Relaxed structures: PbSb2O6

In PbSb2O6 at 7.5 GPa, every Sb atom was replaced by P, As or Bi. Each began in the structure of PbSb2O6, and the atoms and the lattice relaxed at 7.5 GPa within its symmetry.

PbSb2O6 (P-31m), at 7.5 GPa, relaxed in PBEsol (VASP):
{"group": "P-31m", "cell": {"a": 5.288, "c": 5.084}, "sites": [["O", "6k", 0, 0.3806, 0.2809], ["Pb", "1a", 0, 0, 0], ["Sb", "2d", "1/3", "2/3", 0.5]]}

PbP2O6 (P-31m), at 7.5 GPa, relaxed in PBEsol (VASP):
{"group": "P-31m", "cell": {"a": 4.522, "c": 5.405}, "sites": [["O", "6k", 0, 0.3852, 0.323], ["P", "2d", "1/3", "2/3", 0.5], ["Pb", "1a", 0, 0, 0]]}

PbAs2O6 (P-31m), at 7.5 GPa, relaxed in PBEsol (VASP):
{"group": "P-31m", "cell": {"a": 4.873, "c": 5.287}, "sites": [["As", "2d", "1/3", "2/3", 0.5], ["O", "6k", 0, 0.3854, 0.3019], ["Pb", "1a", 0, 0, 0]]}

PbBi2O6 (P-31m), at 7.5 GPa, relaxed in PBEsol (VASP):
{"group": "P-31m", "cell": {"a": 5.579, "c": 4.887}, "sites": [["Bi", "2d", "1/3", "2/3", 0.5], ["O", "6k", 0, 0.3679, 0.2644], ["Pb", "1a", 0, 0, 0]]}
